Relaxed structures: Mg2TiGeO6

One point defect at a time was put into Mg2TiGeO6: Mg-on-Ge antisite; F interstitial. The perfect cell has 40 atoms. Its lattice was held, and the atoms relaxed.

A neutral Mg-on-Ge antisite in Mg2TiGeO6 (R3), 40-atom cell, spin-polarized, relaxed in PBE (Quantum ESPRESSO):
{"group": "R3", "cell": {"a": 10.128, "c": 13.937}, "sites": [["Ge", "9b", 0.1663, 0.8325, 0.1832], ["Mg", "3a", 0, 0, 0.3576], ["Mg", "3a", 0, 0, 0.6473], ["Mg", "3a", 0, 0, 0.851], ["Mg", "9b", 0.1664, 0.3342, 0.6894], ["Mg", "9b", 0.1665, 0.8303, 0.9758], ["O", "9b", 0.004, 0.8221, 0.5792], ["O", "9b", 0.0047, 0.3219, 0.5776], ["O", "9b", 0.0159, 0.8552, 0.2465], ["O", "9b", 0.0197, 0.6776, 0.0908], ["O", "9b", 0.0228, 0.1785, 0.0875], ["O", "9b", 0.1614, 0.4788, 0.0903], ["O", "9b", 0.1616, 0.0106, 0.7498], ["O", "9b", 0.1684, 0.6937, 0.5831], ["Ti", "3a", 0, 0, 0.1467], ["Ti", "9b", 0.167, 0.3413, 0.4795]]}

A neutral F interstitial in Mg2TiGeO6 (R3), 40-atom cell, spin-polarized, relaxed in PBE (Quantum ESPRESSO):
{"group": "R3", "cell": {"a": 10.128, "c": 13.937}, "sites": [["F", "3a", 0, 0, 0.5144], ["Ge", "3a", 0, 0, 0.3456], ["Ge", "9b", 0.1615, 0.3348, 0.6869], ["Mg", "3a", 0, 0, 0.1383], ["Mg", "3a", 0, 0, 0.8551], ["Mg", "9b", 0.0033, 0.503, 0.8551], ["Mg", "9b", 0.1662, 0.3367, 0.4746], ["O", "9b", 0.0038, 0.8176, 0.0785], ["O", "9b", 0.0113, 0.1925, 0.6025], ["O", "9b", 0.0123, 0.3608, 0.749], ["O", "9b", 0.017, 0.8563, 0.747], ["O", "9b", 0.0254, 0.6862, 0.5859], ["O", "9b", 0.1559, 0.0136, 0.2516], ["O", "9b", 0.1593, 0.4836, 0.5891], ["O", "9b", 0.1687, 0.6774, 0.0691], ["Ti", "3a", 0, 0, 0.6476], ["Ti", "9b", 0.0012, 0.5061, 0.6431]]}
